Relaxed structures: BaNi2GeSi

In BaNi2GeSi, every Ge atom was replaced by Ga or Pb. Each began in the structure of BaNi2GeSi, and the atoms and the lattice relaxed within its symmetry.

BaNi2GeSi (I4mm), unstable to distortion according to a learned potential, relaxed in PBE (VASP):
{"group": "I4mm", "cell": {"a": 4.177, "c": 11.612}, "sites": [["Ba", "2a", 0, 0, 0.9991], ["Ge", "2a", 0, 0, 0.6589], ["Ni", "4b", 0, 0.5, 0.2543], ["Si", "2a", 0, 0, 0.3335]]}

BaNi2PbSi (I4mm), held on the lattice of BaNi2GeSi, relaxed in PBE (VASP):
{"group": "I4mm", "cell": {"a": 4.177, "c": 11.612}, "sites": [["Ba", "2a", 0, 0, 0.9879], ["Ni", "4b", 0, 0.5, 0.2676], ["Pb", "2a", 0, 0, 0.637], ["Si", "2a", 0, 0, 0.3398]]}
